Relaxed structures: CdAl2

Films of CdAl2 with (100) faces were cut to different thicknesses. Each has the bulk's composition, and bare surfaces. Indices refer to the conventional cell of the ordered crystal (Immm). On the cubic axes of the simpler crystal in which Al and Cd aren't told apart, (100) is of the type {110}. The in-plane lattice was held at the bulk's, and all atoms relaxed.

The (100) surface of CdAl2 (Immm), 4.3 Å film, relaxed in PBEsol (VASP):
9
Lattice="9.1496 0 0 0 4.171 0 0 0 15.88" pbc="T T F"
Cd 4.575 2.086 6.424
Al 1.495 2.086 6.525
Al 7.654 2.086 6.525
Cd 0 0 7.94
Al 2.928 0 7.94
Al 6.222 0 7.94
Al 1.495 2.086 9.355
Al 7.654 2.086 9.355
Cd 4.575 2.086 9.456

The (100) surface of CdAl2 (Immm), 7.2 Å film, relaxed in PBEsol (VASP):
15
Lattice="9.1496 0 0 0 4.171 0 0 0 18.7601" pbc="T T F"
Cd 4.575 2.086 6.464
Al 1.756 2.086 6.677
Al 7.393 2.086 6.677
Cd 0 0 7.47
Al 2.993 0 7.964
Al 6.156 0 7.964
Al 1.467 2.086 9.38
Cd 4.575 2.086 9.38
Al 7.682 2.086 9.38
Al 2.993 0 10.796
Al 6.156 0 10.796
Cd 0 0 11.29
Al 1.756 2.086 12.083
Al 7.393 2.086 12.083
Cd 4.575 2.086 12.296

The (100) surface of CdAl2 (Immm), 10.1 Å film, relaxed in PBEsol (VASP):
21
Lattice="9.1496 0 0 0 4.171 0 0 0 21.6401" pbc="T T F"
Cd 4.575 2.086 6.428
Cd 0 0 6.746
Al 1.844 2.086 6.676
Al 7.306 2.086 6.676
Al 2.996 0 8.073
Al 6.154 0 8.073
Al 1.429 2.086 9.368
Cd 4.575 2.086 9.419
Al 7.72 2.086 9.368
Cd 0 0 10.82
Al 2.854 0 10.82
Al 6.296 0 10.82
Cd 4.575 2.086 12.221
Al 1.429 2.086 12.272
Al 7.72 2.086 12.272
Al 2.996 0 13.567
Al 6.154 0 13.567
Cd 0 0 14.894
Al 1.844 2.086 14.964
Al 7.306 2.086 14.964
Cd 4.575 2.086 15.212

The (100) surface of CdAl2 (Immm), 13.0 Å film, relaxed in PBEsol (VASP):
27
Lattice="9.1496 0 0 0 4.171 0 0 0 24.5202" pbc="T T F"
Cd 4.575 2.086 6.532
Al 1.8 2.086 6.742
Al 7.35 2.086 6.742
Cd 0 0 6.947
Al 3.022 0 8.085
Al 6.128 0 8.085
Al 1.47 2.086 9.415
Al 7.68 2.086 9.415
Cd 4.575 2.086 9.485
Cd 0 0 10.706
Al 2.915 0 10.878
Al 6.234 0 10.878
Al 1.481 2.086 12.26
Cd 4.575 2.086 12.26
Al 7.669 2.086 12.26
Al 2.915 0 13.642
Al 6.234 0 13.642
Cd 0 0 13.814
Cd 4.575 2.086 15.035
Al 1.47 2.086 15.105
Al 7.68 2.086 15.105
Al 3.022 0 16.435
Al 6.128 0 16.435
Cd 0 0 17.573
Al 1.8 2.086 17.778
Al 7.35 2.086 17.778
Cd 4.575 2.086 17.989
